Relaxed structures: BaNiO3

In BaNiO3, one Ni atom in 6 was replaced by Mg, Mo or Cd. All runs used one cell of 30 atoms, in which the atoms and the lattice relaxed.

Mg substituting for Ni in BaNiO3 (P63mc), 1 in 6, spin-polarized, relaxed in PBEsol:
{"group": "R-3", "cell": {"a": 9.666, "c": 14.556}, "sites": [["Ba", "18f", 0.0009, 0.6646, 0.0791], ["Mg", "3b", 0, 0, 0.5], ["Ni", "3a", 0, 0, 0], ["Ni", "6c", 0, 0, 0.1643], ["Ni", "6c", 0, 0, 0.3302], ["O", "18f", 0.0003, 0.8525, 0.9184], ["O", "18f", 0.0003, 0.8446, 0.5965], ["O", "18f", 0.0009, 0.148, 0.7554]]}

Mg substituting for Ni in BaNiO3 (P63mc), 1 in 6, spin-polarized, relaxed in r2SCAN (doubtful):
{"group": "R-3", "cell": {"a": 9.779, "c": 14.54}, "sites": [["Ba", "18f", 0.0006, 0.6652, 0.0802], ["Mg", "3b", 0, 0, 0.5], ["Ni", "3a", 0, 0, 0], ["Ni", "6c", 0, 0, 0.1646], ["Ni", "6c", 0, 0, 0.3305], ["O", "18f", 0.0001, 0.8467, 0.5958], ["O", "18f", 0.0005, 0.8541, 0.9182], ["O", "18f", 0.0008, 0.1464, 0.7549]]}

Mo substituting for Ni in BaNiO3 (P63mc), 1 in 6, spin-polarized, relaxed in PBEsol:
{"group": "R3", "cell": {"a": 9.753, "c": 14.53}, "sites": [["Ba", "9b", 0.0024, 0.3457, 0.0112], ["Ba", "9b", 0.0046, 0.6604, 0.838], ["Mo", "3a", 0, 0, 0.9237], ["Ni", "3a", 0, 0, 0.0901], ["Ni", "3a", 0, 0, 0.2551], ["Ni", "3a", 0, 0, 0.4203], ["Ni", "3a", 0, 0, 0.5844], ["Ni", "3a", 0, 0, 0.7491], ["O", "9b", 0.0011, 0.148, 0.5027], ["O", "9b", 0.0012, 0.8539, 0.6672], ["O", "9b", 0.1484, 0.1472, 0.3388], ["O", "9b", 0.1517, 0.0018, 0.8294], ["O", "9b", 0.1532, 0.0002, 0.1762], ["O", "9b", 0.1619, 0.1615, 0.9915]]}

Mo substituting for Ni in BaNiO3 (P63mc), 1 in 6, spin-polarized, relaxed in r2SCAN (doubtful):
{"group": "R3", "cell": {"a": 9.865, "c": 14.579}, "sites": [["Ba", "9b", 0.0025, 0.3476, 0.0056], ["Ba", "9b", 0.0045, 0.661, 0.8345], ["Mo", "3a", 0, 0, 0.9243], ["Ni", "3a", 0, 0, 0.0921], ["Ni", "3a", 0, 0, 0.2568], ["Ni", "3a", 0, 0, 0.4217], ["Ni", "3a", 0, 0, 0.5852], ["Ni", "3a", 0, 0, 0.749], ["O", "9b", 0.0004, 0.1522, 0.1792], ["O", "9b", 0.001, 0.1463, 0.5041], ["O", "9b", 0.0016, 0.8556, 0.6679], ["O", "9b", 0.147, 0.1454, 0.3409], ["O", "9b", 0.1497, 0.0022, 0.8297], ["O", "9b", 0.1599, 0.1596, 0.991]]}

Mo substituting for Ni in BaNiO3 (P63mc), 1 in 6, spin-polarized, relaxed in HSE06:
{"group": "R3", "cell": {"a": 9.866, "c": 14.63}, "sites": [["Ba", "9b", 0.003, 0.3509, 0.0028], ["Ba", "9b", 0.0045, 0.6609, 0.8341], ["Mo", "3a", 0, 0, 0.9233], ["Ni", "3a", 0, 0, 0.0937], ["Ni", "3a", 0, 0, 0.2584], ["Ni", "3a", 0, 0, 0.4227], ["Ni", "3a", 0, 0, 0.5854], ["Ni", "3a", 0, 0, 0.7484], ["O", "9b", 0.0009, 0.1446, 0.5049], ["O", "9b", 0.001, 0.1514, 0.1821], ["O", "9b", 0.002, 0.8573, 0.6677], ["O", "9b", 0.1458, 0.1437, 0.3426], ["O", "9b", 0.1481, 0.0027, 0.829], ["O", "9b", 0.1579, 0.1577, 0.9888]]}

Cd substituting for Ni in BaNiO3 (P63mc), 1 in 6, spin-polarized, relaxed in PBEsol:
{"group": "R-3", "cell": {"a": 9.68, "c": 14.981}, "sites": [["Ba", "18f", 0.0014, 0.6641, 0.4112], ["Cd", "3b", 0, 0, 0.5], ["Ni", "3a", 0, 0, 0], ["Ni", "6c", 0, 0, 0.1601], ["Ni", "6c", 0, 0, 0.3218], ["O", "18f", 0.0001, 0.8529, 0.2388], ["O", "18f", 0.0006, 0.8429, 0.6073], ["O", "18f", 0.0006, 0.1479, 0.0795]]}

Cd substituting for Ni in BaNiO3 (P63mc), 1 in 6, spin-polarized, relaxed in r2SCAN (doubtful):
{"group": "R-3", "cell": {"a": 9.826, "c": 14.834}, "sites": [["Ba", "18f", 0.0003, 0.3388, 0.5868], ["Cd", "3b", 0, 0, 0.5], ["Ni", "3a", 0, 0, 0], ["Ni", "6c", 0, 0, 0.1614], ["Ni", "6c", 0, 0, 0.3232], ["O", "18f", 0.0004, 0.1464, 0.0805], ["O", "18f", 0.0004, 0.8453, 0.6021], ["O", "18f", 0.0004, 0.8546, 0.2419]]}

Cd substituting for Ni in BaNiO3 (P63mc), 1 in 6, spin-polarized, relaxed in HSE06:
{"group": "R-3", "cell": {"a": 9.825, "c": 14.837}, "sites": [["Ba", "18f", 0.0003, 0.3397, 0.5876], ["Cd", "3b", 0, 0, 0.5], ["Ni", "3a", 0, 0, 0], ["Ni", "6c", 0, 0, 0.1611], ["Ni", "6c", 0, 0, 0.3226], ["O", "18f", 0.0004, 0.8563, 0.2417], ["O", "18f", 0.0005, 0.847, 0.6023], ["O", "18f", 0.0005, 0.1449, 0.0804]]}
